Relaxed structures: Pb3MgS4

Biaxial strain was applied to Pb3MgS4 in the (001) plane. Positive strain is tensile. Indices refer to the conventional cell of the ordered crystal (P4/mmm). The atoms and the rest of the lattice relaxed, so that the only stress is the imposed one.

Pb3MgS4 (P4/mmm), unstable to distortion according to a learned potential, relaxed in HSE06 (VASP):
{"group": "P4/mmm", "cell": {"a": 4.136, "c": 11.58}, "sites": [["Mg", "1c", 0.5, 0.5, 0], ["Pb", "1d", 0.5, 0.5, 0.5], ["Pb", "2g", 0, 0, 0.2376], ["S", "1a", 0, 0, 0], ["S", "1b", 0, 0, 0.5], ["S", "2h", 0.5, 0.5, 0.2223]]}

Pb3MgS4 (P4/mmm), unstable to distortion according to a learned potential, relaxed in SCAN (VASP):
{"group": "P4/mmm", "cell": {"a": 4.124, "c": 11.601}, "sites": [["Mg", "1c", 0.5, 0.5, 0], ["Pb", "1d", 0.5, 0.5, 0.5], ["Pb", "2g", 0, 0, 0.2387], ["S", "1a", 0, 0, 0], ["S", "1b", 0, 0, 0.5], ["S", "2h", 0.5, 0.5, 0.2213]]}

Pb3MgS4 (P4/mmm), +1% biaxial strain in the (001) plane, relaxed in HSE06 (VASP):
{"group": "P4/mmm", "cell": {"a": 4.177, "c": 11.541}, "sites": [["Mg", "1c", 0.5, 0.5, 0], ["Pb", "1d", 0.5, 0.5, 0.5], ["Pb", "2g", 0, 0, 0.2376], ["S", "1a", 0, 0, 0], ["S", "1b", 0, 0, 0.5], ["S", "2h", 0.5, 0.5, 0.2226]]}

Pb3MgS4 (P4/mmm), +1% biaxial strain in the (001) plane, relaxed in PBEsol (Quantum ESPRESSO):
{"group": "P4/mmm", "cell": {"a": 4.132, "c": 11.457}, "sites": [["Mg", "1c", 0.5, 0.5, 0], ["Pb", "1d", 0.5, 0.5, 0.5], ["Pb", "2g", 0, 0, 0.2403], ["S", "1a", 0, 0, 0], ["S", "1b", 0, 0, 0.5], ["S", "2h", 0.5, 0.5, 0.2261]]}

Pb3MgS4 (P4/mmm), +1% biaxial strain in the (001) plane, relaxed in r2SCAN (VASP):
{"group": "P4/mmm", "cell": {"a": 4.18, "c": 11.583}, "sites": [["Mg", "1c", 0.5, 0.5, 0], ["Pb", "1d", 0.5, 0.5, 0.5], ["Pb", "2g", 0, 0, 0.2381], ["S", "1a", 0, 0, 0], ["S", "1b", 0, 0, 0.5], ["S", "2h", 0.5, 0.5, 0.2225]]}

Pb3MgS4 (P4/mmm), +1% biaxial strain in the (001) plane, relaxed in SCAN (VASP):
{"group": "P4/mmm", "cell": {"a": 4.165, "c": 11.567}, "sites": [["Mg", "1c", 0.5, 0.5, 0], ["Pb", "1d", 0.5, 0.5, 0.5], ["Pb", "2g", 0, 0, 0.2383], ["S", "1a", 0, 0, 0], ["S", "1b", 0, 0, 0.5], ["S", "2h", 0.5, 0.5, 0.2212]]}

Pb3MgS4 (P4/mmm), +2% biaxial strain in the (001) plane, relaxed in HSE06 (VASP):
{"group": "P4/mmm", "cell": {"a": 4.219, "c": 11.505}, "sites": [["Mg", "1c", 0.5, 0.5, 0], ["Pb", "1d", 0.5, 0.5, 0.5], ["Pb", "2g", 0, 0, 0.2376], ["S", "1a", 0, 0, 0], ["S", "1b", 0, 0, 0.5], ["S", "2h", 0.5, 0.5, 0.2228]]}

Pb3MgS4 (P4/mmm), +2% biaxial strain in the (001) plane, relaxed in PBEsol (Quantum ESPRESSO):
{"group": "P4/mmm", "cell": {"a": 4.173, "c": 11.428}, "sites": [["Mg", "1c", 0.5, 0.5, 0], ["Pb", "1d", 0.5, 0.5, 0.5], ["Pb", "2g", 0, 0, 0.2402], ["S", "1a", 0, 0, 0], ["S", "1b", 0, 0, 0.5], ["S", "2h", 0.5, 0.5, 0.2263]]}

Pb3MgS4 (P4/mmm), +2% biaxial strain in the (001) plane, relaxed in r2SCAN (VASP):
{"group": "P4/mmm", "cell": {"a": 4.221, "c": 11.549}, "sites": [["Mg", "1c", 0.5, 0.5, 0], ["Pb", "1d", 0.5, 0.5, 0.5], ["Pb", "2g", 0, 0, 0.2381], ["S", "1a", 0, 0, 0], ["S", "1b", 0, 0, 0.5], ["S", "2h", 0.5, 0.5, 0.2227]]}

Pb3MgS4 (P4/mmm), +2% biaxial strain in the (001) plane, relaxed in SCAN (VASP):
{"group": "P4/mmm", "cell": {"a": 4.206, "c": 11.535}, "sites": [["Mg", "1c", 0.5, 0.5, 0], ["Pb", "1d", 0.5, 0.5, 0.5], ["Pb", "2g", 0, 0, 0.2379], ["S", "1a", 0, 0, 0], ["S", "1b", 0, 0, 0.5], ["S", "2h", 0.5, 0.5, 0.2215]]}

Pb3MgS4 (P4/mmm), +3% biaxial strain in the (001) plane, relaxed in HSE06 (VASP):
{"group": "P4/mmm", "cell": {"a": 4.26, "c": 11.47}, "sites": [["Mg", "1c", 0.5, 0.5, 0], ["Pb", "1d", 0.5, 0.5, 0.5], ["Pb", "2g", 0, 0, 0.2376], ["S", "1a", 0, 0, 0], ["S", "1b", 0, 0, 0.5], ["S", "2h", 0.5, 0.5, 0.223]]}

Pb3MgS4 (P4/mmm), +3% biaxial strain in the (001) plane, relaxed in PBEsol (Quantum ESPRESSO):
{"group": "P4/mmm", "cell": {"a": 4.214, "c": 11.399}, "sites": [["Mg", "1c", 0.5, 0.5, 0], ["Pb", "1d", 0.5, 0.5, 0.5], ["Pb", "2g", 0, 0, 0.24], ["S", "1a", 0, 0, 0], ["S", "1b", 0, 0, 0.5], ["S", "2h", 0.5, 0.5, 0.2264]]}

Pb3MgS4 (P4/mmm), +3% biaxial strain in the (001) plane, relaxed in r2SCAN (VASP):
{"group": "P4/mmm", "cell": {"a": 4.263, "c": 11.515}, "sites": [["Mg", "1c", 0.5, 0.5, 0], ["Pb", "1d", 0.5, 0.5, 0.5], ["Pb", "2g", 0, 0, 0.238], ["S", "1a", 0, 0, 0], ["S", "1b", 0, 0, 0.5], ["S", "2h", 0.5, 0.5, 0.2229]]}

Pb3MgS4 (P4/mmm), +3% biaxial strain in the (001) plane, relaxed in SCAN (VASP):
{"group": "P4/mmm", "cell": {"a": 4.247, "c": 11.501}, "sites": [["Mg", "1c", 0.5, 0.5, 0], ["Pb", "1d", 0.5, 0.5, 0.5], ["Pb", "2g", 0, 0, 0.2377], ["S", "1a", 0, 0, 0], ["S", "1b", 0, 0, 0.5], ["S", "2h", 0.5, 0.5, 0.2215]]}

Pb3MgS4 (P4/mmm), +3% biaxial strain in the (001) plane, other dimensions held, relaxed in HSE06 (VASP):
{"group": "P4/mmm", "cell": {"a": 4.26, "c": 11.58}, "sites": [["Mg", "1c", 0.5, 0.5, 0], ["Pb", "1d", 0.5, 0.5, 0.5], ["Pb", "2g", 0, 0, 0.2364], ["S", "1a", 0, 0, 0], ["S", "1b", 0, 0, 0.5], ["S", "2h", 0.5, 0.5, 0.2217]]}

Pb3MgS4 (P4/mmm), +3% biaxial strain in the (001) plane, other dimensions held, relaxed in PBEsol (Quantum ESPRESSO):
{"group": "P4/mmm", "cell": {"a": 4.214, "c": 11.488}, "sites": [["Mg", "1c", 0.5, 0.5, 0], ["Pb", "1d", 0.5, 0.5, 0.5], ["Pb", "2g", 0, 0, 0.2392], ["S", "1a", 0, 0, 0], ["S", "1b", 0, 0, 0.5], ["S", "2h", 0.5, 0.5, 0.2256]]}

Pb3MgS4 (P4/mmm), +3% biaxial strain in the (001) plane, other dimensions held, relaxed in r2SCAN (VASP):
{"group": "P4/mmm", "cell": {"a": 4.263, "c": 11.624}, "sites": [["Mg", "1c", 0.5, 0.5, 0], ["Pb", "1d", 0.5, 0.5, 0.5], ["Pb", "2g", 0, 0, 0.2369], ["S", "1a", 0, 0, 0], ["S", "1b", 0, 0, 0.5], ["S", "2h", 0.5, 0.5, 0.2217]]}

Pb3MgS4 (P4/mmm), +3% biaxial strain in the (001) plane, other dimensions held, relaxed in SCAN (VASP):
{"group": "P4/mmm", "cell": {"a": 4.247, "c": 11.601}, "sites": [["Mg", "1c", 0.5, 0.5, 0], ["Pb", "1d", 0.5, 0.5, 0.5], ["Pb", "2g", 0, 0, 0.2368], ["S", "1a", 0, 0, 0], ["S", "1b", 0, 0, 0.5], ["S", "2h", 0.5, 0.5, 0.2207]]}
